Relaxed structures: Ni3Sn2Sb2

Films of Ni3Sn2Sb2 with (001) faces were cut to different thicknesses. Each has the bulk's composition, and bare surfaces. Indices refer to the conventional cell of the ordered crystal (C2/m). The in-plane lattice was held at the bulk's, and all atoms relaxed.

The (001) surface of Ni3Sn2Sb2 (C2/m), 5.2 Å film, relaxed in PBE (VASP):
7
Lattice="4.0955 0 0 -2.0478 6.163 0 0 0 16.3976" pbc="T T F"
Sb 0 0.802 6.452
Sn 0 3.788 7.143
Ni 2.048 2.223 7.471
Ni 2.048 5.003 8.199
Ni 0 1.62 8.927
Sn 2.048 0.054 9.255
Sb 2.048 3.041 9.945

The (001) surface of Ni3Sn2Sb2 (C2/m), 10.4 Å film, relaxed in PBE (VASP):
14
Lattice="4.0955 0 0 -2.0478 6.163 0 0 0 21.574" pbc="T T F"
Sn 0 4.396 6.545
Ni 2.048 2.717 6.874
Sb 0 1.177 7.146
Ni 2.048 5.009 8.165
Sb 2.048 2.706 9.331
Sn 0 5.515 9.708
Ni 0 1.165 9.845
Ni 2.048 1.517 11.729
Sn 0 3.33 11.866
Sb 2.048 6.139 12.243
Ni 2.048 3.836 13.409
Sb 2.048 1.505 14.428
Ni 2.048 6.128 14.7
Sn 0 4.449 15.029

The (001) surface of Ni3Sn2Sb2 (C2/m), 15.5 Å film, relaxed in PBE (VASP):
21
Lattice="4.0955 0 0 -2.0478 6.163 0 0 0 26.7504" pbc="T T F"
Sn 0 4.454 6.561
Ni 2.048 2.738 6.862
Sb 0 1.197 7.136
Ni 2.048 5.033 8.173
Sb 2.048 2.723 9.309
Sn 0 5.54 9.724
Ni 0 1.169 9.825
Ni 2.048 1.495 11.676
Sn 0 3.34 11.775
Sb 0 0.023 12.372
Ni 2.048 3.842 13.375
Sb 2.048 1.499 14.378
Sn 0 4.345 14.975
Ni 0 0.027 15.074
Ni 2.048 0.353 16.925
Sn 0 2.145 17.027
Sb 2.048 4.962 17.441
Ni 2.048 2.652 18.577
Sb 2.048 0.325 19.614
Ni 2.048 4.946 19.889
Sn 0 3.23 20.189
